Relaxed structures: Cu2HgSiS4

Shear strain was applied to Cu2HgSiS4 between [001] and [010]. The strain is the decrease of the right angle between them, in hundredths of a radian. Only the atoms relaxed in the strained cells.

Cu2HgSiS4 (Pc), +1.5% shear strain between [001] and [010], relaxed in HSE06:
16
Lattice="-4.0524 -0.0304 -4.8284 0.0497 6.6038 -0.0002 9.8192 0.0734 -0.0334" pbc="T T T"
S -1.012 2.208 -4.008
S 3.946 4.417 -4.036
Cu 4.35 2.142 -3.613
Cu -0.524 4.472 -3.605
S 2.454 0.852 -3.18
S -2.414 5.758 -3.15
Si 2.928 5.486 -2.469
Si -2.023 1.123 -2.445
S 5.928 2.088 -1.918
S 1.059 4.583 -1.919
Hg 1.532 2.167 -1.21
Hg 6.474 4.494 -1.23
S 9.081 1.172 -0.771
S 4.196 5.536 -0.75
Cu 4.911 1.011 -0.049
Cu 0.047 5.623 -0.022

Cu2HgSiS4 (Pc), +1.5% shear strain between [001] and [010], relaxed in PBEsol:
16
Lattice="-4.0015 -0.03 -4.7772 0.0489 6.5155 0 9.6563 0.0724 0.0003" pbc="T T T"
S -0.953 2.214 -3.965
S 3.922 4.326 -3.979
Cu 4.263 2.113 -3.551
Cu -0.528 4.417 -3.559
S 2.395 0.874 -3.174
S -2.394 5.65 -3.163
Si -1.999 1.1 -2.42
Si 2.872 5.423 -2.427
S 5.762 2.047 -1.866
S 0.978 4.531 -1.885
Hg 1.517 2.144 -1.17
Hg 6.378 4.423 -1.178
S 8.931 1.125 -0.69
S 4.129 5.493 -0.686
Cu 4.825 1.016 -0.033
Cu 0.043 5.526 -0.027

Cu2HgSiS4 (Pc), +1.5% shear strain between [001] and [010], relaxed in r2SCAN:
16
Lattice="-4.0333 -0.0303 -4.8184 0.0493 6.5676 0 9.7355 0.073 -0.0019" pbc="T T T"
S -0.978 2.222 -3.983
S 3.938 4.369 -3.997
Cu 4.299 2.123 -3.582
Cu -0.531 4.457 -3.59
S 2.416 0.859 -3.191
S -2.41 5.718 -3.179
Si -2.016 1.111 -2.439
Si 2.895 5.464 -2.448
S 5.83 2.059 -1.892
S 1.007 4.573 -1.91
Hg 1.535 2.163 -1.182
Hg 6.437 4.457 -1.191
S 8.993 1.141 -0.721
S 4.152 5.53 -0.717
Cu 4.866 1.018 -0.034
Cu 0.044 5.578 -0.026

Cu2HgSiS4 (Pc), +3% shear strain between [001] and [010], relaxed in HSE06:
16
Lattice="-4.0524 -0.0609 -4.8284 0.0994 6.6038 -0.0003 9.8192 0.1468 -0.0334" pbc="T T T"
S -1.011 2.201 -4.003
S 3.995 4.445 -4.042
Cu 4.358 2.165 -3.608
Cu -0.481 4.459 -3.61
S 2.458 0.874 -3.186
S -2.368 5.743 -3.144
Si 2.974 5.508 -2.473
Si -2.018 1.108 -2.441
S 5.933 2.14 -1.908
S 1.105 4.597 -1.928
Hg 1.54 2.176 -1.208
Hg 6.516 4.542 -1.232
S 9.094 1.242 -0.773
S 4.233 5.57 -0.748
Cu 4.913 1.045 -0.053
Cu 0.094 5.619 -0.018

Cu2HgSiS4 (Pc), +3% shear strain between [001] and [010], relaxed in PBEsol:
16
Lattice="-4.0015 -0.06 -4.7772 0.0977 6.5155 0 9.6563 0.1449 0.0003" pbc="T T T"
S -0.951 2.207 -3.959
S 3.969 4.357 -3.986
Cu -0.486 4.404 -3.562
Cu 4.27 2.138 -3.548
S 2.4 0.897 -3.179
S -2.351 5.636 -3.157
Si -1.995 1.086 -2.416
Si 2.917 5.445 -2.431
S 5.765 2.096 -1.858
S 1.025 4.545 -1.894
Hg 1.525 2.152 -1.166
Hg 6.418 4.467 -1.182
S 8.942 1.194 -0.692
S 4.165 5.527 -0.684
Cu 4.829 1.048 -0.037
Cu 0.089 5.521 -0.024

Cu2HgSiS4 (Pc), +3% shear strain between [001] and [010], relaxed in r2SCAN:
16
Lattice="-4.0333 -0.0605 -4.8184 0.0985 6.5676 0 9.7355 0.146 -0.0019" pbc="T T T"
S -0.977 2.216 -3.976
S 3.986 4.4 -4.004
Cu 4.305 2.148 -3.578
Cu -0.487 4.445 -3.595
S 2.42 0.882 -3.196
S -2.365 5.703 -3.174
Si 2.941 5.487 -2.452
Si -2.012 1.096 -2.435
S 5.833 2.109 -1.883
S 1.054 4.586 -1.92
Hg 1.541 2.171 -1.177
Hg 6.478 4.502 -1.195
S 9.003 1.21 -0.722
S 4.19 5.564 -0.715
Cu 4.868 1.051 -0.037
Cu 0.092 5.573 -0.022

Cu2HgSiS4 (Pc), +4.5% shear strain between [001] and [010], relaxed in HSE06:
16
Lattice="-4.0524 -0.0913 -4.8284 0.149 6.6038 -0.0005 9.8192 0.2203 -0.0334" pbc="T T T"
S -1.011 2.192 -3.998
S 4.043 4.474 -4.048
Cu 4.366 2.188 -3.604
Cu -0.438 4.445 -3.615
S 2.462 0.896 -3.193
S -2.322 5.727 -3.137
Si 3.019 5.53 -2.478
Si -2.014 1.092 -2.438
S 5.938 2.192 -1.9
S 1.151 4.613 -1.937
Hg 1.548 2.186 -1.207
Hg 6.556 4.59 -1.232
S 9.106 1.313 -0.776
S 4.269 5.604 -0.746
Cu 4.915 1.079 -0.058
Cu 0.141 5.615 -0.013

Cu2HgSiS4 (Pc), +4.5% shear strain between [001] and [010], relaxed in PBEsol:
16
Lattice="-4.0015 -0.0901 -4.7772 0.1466 6.5155 0 9.6563 0.2173 0.0003" pbc="T T T"
S -0.95 2.2 -3.953
S 4.016 4.387 -3.993
Cu -0.443 4.392 -3.566
Cu 4.277 2.164 -3.544
S 2.405 0.921 -3.184
S -2.307 5.62 -3.151
Si -1.991 1.07 -2.413
Si 2.963 5.468 -2.435
S 1.072 4.559 -1.903
S 5.769 2.145 -1.85
Hg 1.531 2.16 -1.162
Hg 6.457 4.511 -1.185
S 8.953 1.263 -0.694
S 4.201 5.56 -0.681
Cu 4.831 1.08 -0.04
Cu 0.136 5.517 -0.021

Cu2HgSiS4 (Pc), +4.5% shear strain between [001] and [010], relaxed in r2SCAN:
16
Lattice="-4.0333 -0.0908 -4.8184 0.1478 6.5676 0 9.7355 0.2191 -0.0019" pbc="T T T"
S -0.977 2.209 -3.97
S 4.035 4.431 -4.011
Cu 4.312 2.173 -3.574
Cu -0.442 4.432 -3.599
S 2.424 0.906 -3.201
S -2.319 5.688 -3.168
Si 2.987 5.509 -2.457
Si -2.009 1.081 -2.432
S 5.837 2.159 -1.874
S 1.103 4.6 -1.93
Hg 1.547 2.178 -1.172
Hg 6.519 4.547 -1.198
S 9.013 1.28 -0.723
S 4.227 5.598 -0.714
Cu 4.869 1.084 -0.04
Cu 0.14 5.568 -0.019
